Computed properties of LaAlNb2O8 (P2)

This crystal was built from LuTaO4 (P2/c) by replacing 50% of the Lu by Al in an ordered pattern, then replacing Lu by La, then replacing Ta by Nb.

Method
HSE06: hybrid DFT (VASP), gave the structure
r2SCAN: meta-GGA DFT (VASP), relaxed for itself
SevenNet-l3i5+D3(BJ): machine-learned potential, relaxed for itself
SCAN: meta-GGA DFT (GPAW), at the HSE06 geometry

Computing times, on virtual CPUs of a shared AMD EPYC server
Method | k-points | One run
HSE06 (VASP) | 3×3×3 | not given
r2SCAN (VASP) | 5×4×5 | not given
SCAN (GPAW) | 5×4×5 | 7.7 min on 8 CPUs
TASK (GPAW) | 5×4×5 | 9.7 min on 6 CPUs
HSE12 (VASP) | 3×3×3 | not given
HSE06+BSE (VASP) | 5×4×4 | not given
SevenNet-l3i5+D3(BJ) | n/a | under 1 s on 1 CPU
One run is the wall time to compute the 12-atom cell from scratch, at fixed geometry with those k-points, plus any analysis of its bands, orbitals and charges, which differs between methods. Semilocal runs correct the energies, forces and stresses of HSE06 (VASP) and HSE12 (VASP) for a coarse k-mesh, and a single run's time leaves them out. The time of a method with +BSE in its name includes its semilocal bands and screening, but not the run whose gap it borrows.

A machine-learned potential finds that this structure, once disturbed, distorts and gains at least 13 meV per atom. The HSE06 k-mesh is coarse, which can put its gap about 0.05 eV off.

Structure
The crystal is monoclinic (P2). Its primitive cell in extended XYZ format, in Å:
12
Lattice="4.9413 0 0.1365 0 5.6667 0 -0.358 0 5.1278" pbc="T T T"
O 1.133 0.779 0.358
O 3.451 5.118 4.542
O 3.63 0.779 2.342
O 0.953 5.118 3.286
O 1.011 2.191 2.893
O 3.136 3.353 2.363
O 3.393 2.191 4.935
O 1.627 3.353 0.338
Al -0.269 1.043 3.846
La -0.09 4.455 1.282
Nb 2.202 3.875 3.914
Nb 2.381 1.745 1.35

La has 6 O at 2.25 to 2.51 Å; Nb has 6 O at 1.86 to 2.30 Å; Al has 6 O at 1.96 to 2.08 Å.

Stability
At 0 K, SevenNet-l3i5+D3(BJ) finds it unstable against strain.

Properties
Property | Method and value
Band gap (eV) | HSE06 gives 4.77, r2SCAN gives 3.57, SCAN gives 3.75
Formation energy (eV/atom) | HSE06 gives −3.018, r2SCAN gives −3.173, SevenNet-l3i5+D3(BJ) gives −2.834
Volume per atom (Å³) | HSE06 gives 11.99, r2SCAN gives 12.06, SevenNet-l3i5+D3(BJ) gives 12.24

In HSE06 the gap is indirect; the valence edge is mainly O p.